Relaxed structures: CsYHgSe3

In CsYHgSe3, a fraction x of the Se atoms was replaced by S. Every composition used one cell of 12 atoms with 6 of these sites, and the atoms and the lattice relaxed.

CsYHgSe3 (Cmcm), relaxed in vdW-DF-cx (SIESTA):
{"group": "Cmcm", "cell": {"a": 4.217, "b": 15.742, "c": 10.977}, "sites": [["Cs", "4c", 0, 0.2524, 0.25], ["Hg", "4c", 0, 0.4536, 0.75], ["Se", "4c", 0, 0.0637, 0.75], ["Se", "8f", 0, 0.3765, 0.5377], ["Y", "4a", 0, 0, 0]]}

Cs2Y2Hg2Se5S (Amm2), relaxed in PBEsol (VASP):
{"group": "Amm2", "cell": {"a": 10.824, "b": 4.2, "c": 15.759}, "sites": [["Cs", "2a", 0, 0, 0.2611], ["Cs", "2b", 0.5, 0, 0.7446], ["Hg", "2a", 0, 0, 0.5464], ["Hg", "2b", 0.5, 0, 0.4545], ["S", "2a", 0, 0, 0.9443], ["Se", "2b", 0.5, 0, 0.0611], ["Se", "4c", 0.2116, 0, 0.6209], ["Se", "4c", 0.2884, 0, 0.3757], ["Y", "4c", 0.2447, 0, 0.9974]]}

Cs2Y2Hg2Se5S (Amm2), relaxed in vdW-DF-cx (SIESTA):
{"group": "Amm2", "cell": {"a": 10.872, "b": 4.205, "c": 15.61}, "sites": [["Cs", "2a", 0, 0, 0.2588], ["Cs", "2b", 0.5, 0, 0.7465], ["Hg", "2a", 0, 0, 0.5462], ["Hg", "2b", 0.5, 0, 0.4525], ["S", "2a", 0, 0, 0.9426], ["Se", "2b", 0.5, 0, 0.062], ["Se", "4c", 0.2129, 0, 0.6238], ["Se", "4c", 0.2856, 0, 0.3738], ["Y", "4c", 0.245, 0, 0.9981]]}

Cs2Y2Hg2Se3S3 (Cm), relaxed in PBEsol (VASP):
{"group": "Cm", "cell": {"a": 15.764, "b": 4.134, "c": 10.841, "beta": 91.26}, "sites": [["Cs", "2a", 0.2497, 0, 0.2681], ["Cs", "2a", 0.2506, 0.5, 0.7428], ["Hg", "2a", 0.0428, 0.5, 0.2505], ["Hg", "2a", 0.4572, 0, 0.7475], ["S", "2a", 0.1111, 0.5, 0.4598], ["S", "2a", 0.3851, 0, 0.5415], ["S", "2a", 0.3865, 0, 0.9499], ["Se", "2a", 0.0671, 0, 0.7506], ["Se", "2a", 0.1225, 0.5, 0.0454], ["Se", "2a", 0.4317, 0.5, 0.2466], ["Y", "2a", 0.4973, 0.5, 0.9982], ["Y", "2a", 0.4984, 0.5, 0.4992]]}

Cs2Y2Hg2Se3S3 (Cm), relaxed in vdW-DF-cx (SIESTA):
{"group": "Cm", "cell": {"a": 15.622, "b": 4.138, "c": 10.861, "beta": 90.45}, "sites": [["Cs", "2a", 0.2496, 0, 0.2638], ["Cs", "2a", 0.2508, 0.5, 0.7433], ["Hg", "2a", 0.0461, 0.5, 0.2503], ["Hg", "2a", 0.4539, 0, 0.7489], ["S", "2a", 0.1143, 0.5, 0.4613], ["S", "2a", 0.3826, 0, 0.5404], ["S", "2a", 0.3831, 0, 0.9561], ["Se", "2a", 0.0666, 0, 0.7496], ["Se", "2a", 0.1251, 0.5, 0.0395], ["Se", "2a", 0.4322, 0.5, 0.2485], ["Y", "2a", 0.4969, 0.5, 0.9986], ["Y", "2a", 0.4988, 0.5, 0.4996]]}

Cs2Y2Hg2SeS5 (Amm2), relaxed in PBEsol (VASP):
{"group": "Amm2", "cell": {"a": 10.679, "b": 4.101, "c": 15.543}, "sites": [["Cs", "2a", 0, 0, 0.2523], ["Cs", "2b", 0.5, 0, 0.7403], ["Hg", "2a", 0, 0, 0.5466], ["Hg", "2b", 0.5, 0, 0.4514], ["S", "2b", 0.5, 0, 0.0594], ["S", "4c", 0.2083, 0, 0.6182], ["S", "4c", 0.2911, 0, 0.3861], ["Se", "2a", 0, 0, 0.9351], ["Y", "4c", 0.2548, 0, 0.0031]]}

Cs2Y2Hg2SeS5 (Amm2), relaxed in vdW-DF-cx (SIESTA):
{"group": "Amm2", "cell": {"a": 10.706, "b": 4.101, "c": 15.415}, "sites": [["Cs", "2a", 0, 0, 0.2511], ["Cs", "2b", 0.5, 0, 0.7426], ["Hg", "2a", 0, 0, 0.5487], ["Hg", "2b", 0.5, 0, 0.4516], ["S", "2b", 0.5, 0, 0.0607], ["S", "4c", 0.2115, 0, 0.6203], ["S", "4c", 0.2895, 0, 0.3829], ["Se", "2a", 0, 0, 0.9344], ["Y", "4c", 0.2546, 0, 0.0023]]}

CsYHgS3 (Cmcm), relaxed in PBEsol (VASP):
{"group": "Cmcm", "cell": {"a": 4.086, "b": 15.374, "c": 10.564}, "sites": [["Cs", "4c", 0, 0.2614, 0.25], ["Hg", "4c", 0, 0.4503, 0.75], ["S", "4c", 0, 0.057, 0.75], ["S", "8f", 0, 0.3819, 0.5392], ["Y", "4a", 0, 0, 0]]}

CsYHgS3 (Cmcm), relaxed in vdW-DF-cx (SIESTA):
{"group": "Cmcm", "cell": {"a": 4.086, "b": 15.246, "c": 10.599}, "sites": [["Cs", "4c", 0, 0.259, 0.25], ["Hg", "4c", 0, 0.4502, 0.75], ["S", "4c", 0, 0.0587, 0.75], ["S", "8f", 0, 0.3795, 0.5373], ["Y", "4a", 0, 0, 0]]}
